Relaxed structures: Mg2AgInTe4

In Mg2AgInTe4, one In atom in 4 was replaced by Si, Ga or Ge. All runs used one cell of 32 atoms, in which the atoms and the lattice relaxed.

Mg2AgInTe4 (I-42m), relaxed in OFR2 (VASP):
{"group": "I-42m", "cell": {"a": 6.454, "c": 12.667}, "sites": [["Ag", "2a", 0, 0, 0], ["In", "2b", 0, 0, 0.5], ["Mg", "4d", 0, 0.5, 0.25], ["Te", "8i", 0.2486, 0.2486, 0.8742]]}

Si substituting for In in Mg2AgInTe4 (I-42m), 1 in 4, relaxed in r2SCAN (our DFT code):
{"group": "I-4m2", "cell": {"a": 9.216, "c": 25.341}, "sites": [["Ag", "4e", 0, 0, 0.2518], ["Ag", "4f", 0, 0.5, 0.5003], ["In", "2b", 0, 0, 0.5], ["In", "2c", 0, 0.5, 0.25], ["In", "2d", 0, 0.5, 0.75], ["Mg", "16j", 0.2472, 0.2486, 0.8762], ["Si", "2a", 0, 0, 0], ["Te", "8i", 0, 0.2422, 0.9413], ["Te", "8i", 0, 0.2484, 0.1871], ["Te", "8i", 0, 0.2498, 0.4368], ["Te", "8i", 0, 0.2519, 0.6857]]}

Si substituting for In in Mg2AgInTe4 (I-42m), 1 in 4, relaxed in PBEsol (our DFT code):
{"group": "I-4m2", "cell": {"a": 9.131, "c": 25.223}, "sites": [["Ag", "4e", 0, 0, 0.2519], ["Ag", "4f", 0, 0.5, 0.0003], ["In", "2b", 0, 0, 0.5], ["In", "2c", 0, 0.5, 0.25], ["In", "2d", 0, 0.5, 0.75], ["Mg", "16j", 0.2465, 0.2486, 0.8762], ["Si", "2a", 0, 0, 0], ["Te", "8i", 0, 0.2445, 0.9424], ["Te", "8i", 0, 0.2456, 0.1878], ["Te", "8i", 0, 0.2493, 0.6863], ["Te", "8i", 0, 0.252, 0.4372]]}

Si substituting for In in Mg2AgInTe4 (I-42m), 1 in 4, relaxed in OFR2 (VASP):
{"group": "I-4m2", "cell": {"a": 9.124, "c": 25.122}, "sites": [["Ag", "4e", 0, 0, 0.2517], ["Ag", "4f", 0, 0.5, 0.0001], ["In", "2b", 0, 0, 0.5], ["In", "2c", 0, 0.5, 0.25], ["In", "2d", 0, 0.5, 0.75], ["Mg", "16j", 0.2468, 0.2488, 0.8761], ["Si", "2a", 0, 0, 0], ["Te", "8i", 0, 0.2442, 0.9415], ["Te", "8i", 0, 0.2469, 0.1872], ["Te", "8i", 0, 0.2503, 0.6859], ["Te", "8i", 0, 0.2511, 0.4367]]}

Ga substituting for In in Mg2AgInTe4 (I-42m), 1 in 4, relaxed in r2SCAN (our DFT code):
{"group": "I-4m2", "cell": {"a": 9.191, "c": 25.399}, "sites": [["Ag", "4e", 0, 0, 0.2532], ["Ag", "4f", 0, 0.5, 0.5014], ["Ga", "2a", 0, 0, 0], ["In", "2b", 0, 0, 0.5], ["In", "2c", 0, 0.5, 0.25], ["In", "2d", 0, 0.5, 0.75], ["Mg", "16j", 0.2467, 0.2473, 0.1237], ["Te", "8i", 0, 0.2377, 0.9408], ["Te", "8i", 0, 0.2476, 0.1878], ["Te", "8i", 0, 0.2507, 0.4371], ["Te", "8i", 0, 0.2533, 0.6848]]}

Ga substituting for In in Mg2AgInTe4 (I-42m), 1 in 4, relaxed in PBEsol (our DFT code):
{"group": "I-4m2", "cell": {"a": 9.104, "c": 25.308}, "sites": [["Ag", "4e", 0, 0, 0.2531], ["Ag", "4f", 0, 0.5, 0.5012], ["Ga", "2a", 0, 0, 0], ["In", "2b", 0, 0, 0.5], ["In", "2c", 0, 0.5, 0.25], ["In", "2d", 0, 0.5, 0.75], ["Mg", "16j", 0.2468, 0.2471, 0.1238], ["Te", "8i", 0, 0.2406, 0.9414], ["Te", "8i", 0, 0.2448, 0.1885], ["Te", "8i", 0, 0.2505, 0.6855], ["Te", "8i", 0, 0.2533, 0.4377]]}

Ga substituting for In in Mg2AgInTe4 (I-42m), 1 in 4, relaxed in OFR2 (VASP):
{"group": "I-4m2", "cell": {"a": 9.093, "c": 25.196}, "sites": [["Ag", "4e", 0, 0, 0.2531], ["Ag", "4f", 0, 0.5, 0.5013], ["Ga", "2a", 0, 0, 0], ["In", "2b", 0, 0, 0.5], ["In", "2c", 0, 0.5, 0.25], ["In", "2d", 0, 0.5, 0.75], ["Mg", "16j", 0.2468, 0.247, 0.1238], ["Te", "8i", 0, 0.2393, 0.941], ["Te", "8i", 0, 0.2459, 0.188], ["Te", "8i", 0, 0.2516, 0.685], ["Te", "8i", 0, 0.2523, 0.4371]]}

Ge substituting for In in Mg2AgInTe4 (I-42m), 1 in 4, relaxed in r2SCAN (our DFT code):
{"group": "I-4m2", "cell": {"a": 9.219, "c": 25.452}, "sites": [["Ag", "4e", 0, 0, 0.2506], ["Ag", "4f", 0, 0.5, 0.0002], ["Ge", "2a", 0, 0, 0], ["In", "2b", 0, 0, 0.5], ["In", "2c", 0, 0.5, 0.25], ["In", "2d", 0, 0.5, 0.75], ["Mg", "16j", 0.2483, 0.2498, 0.8756], ["Te", "8i", 0, 0.2482, 0.9393], ["Te", "8i", 0, 0.2494, 0.4367], ["Te", "8i", 0, 0.2494, 0.1869], ["Te", "8i", 0, 0.2507, 0.6865]]}

Ge substituting for In in Mg2AgInTe4 (I-42m), 1 in 4, relaxed in PBEsol (our DFT code):
{"group": "I-4m2", "cell": {"a": 9.136, "c": 25.338}, "sites": [["Ag", "4e", 0, 0, 0.2505], ["Ag", "4f", 0, 0.5, 0.0008], ["Ge", "2a", 0, 0, 0], ["In", "2b", 0, 0, 0.5], ["In", "2c", 0, 0.5, 0.25], ["In", "2d", 0, 0.5, 0.75], ["Mg", "16j", 0.2477, 0.25, 0.8756], ["Te", "8i", 0, 0.2468, 0.1874], ["Te", "8i", 0, 0.248, 0.6872], ["Te", "8i", 0, 0.2508, 0.9403], ["Te", "8i", 0, 0.2516, 0.4371]]}

Ge substituting for In in Mg2AgInTe4 (I-42m), 1 in 4, relaxed in OFR2 (VASP):
{"group": "I-4m2", "cell": {"a": 9.126, "c": 25.233}, "sites": [["Ag", "4e", 0, 0, 0.2506], ["Ag", "4f", 0, 0.5, 0.0004], ["Ge", "2a", 0, 0, 0], ["In", "2b", 0, 0, 0.5], ["In", "2c", 0, 0.5, 0.25], ["In", "2d", 0, 0.5, 0.75], ["Mg", "16j", 0.2481, 0.2499, 0.8755], ["Te", "8i", 0, 0.2479, 0.187], ["Te", "8i", 0, 0.2491, 0.6867], ["Te", "8i", 0, 0.2497, 0.9395], ["Te", "8i", 0, 0.2508, 0.4367]]}
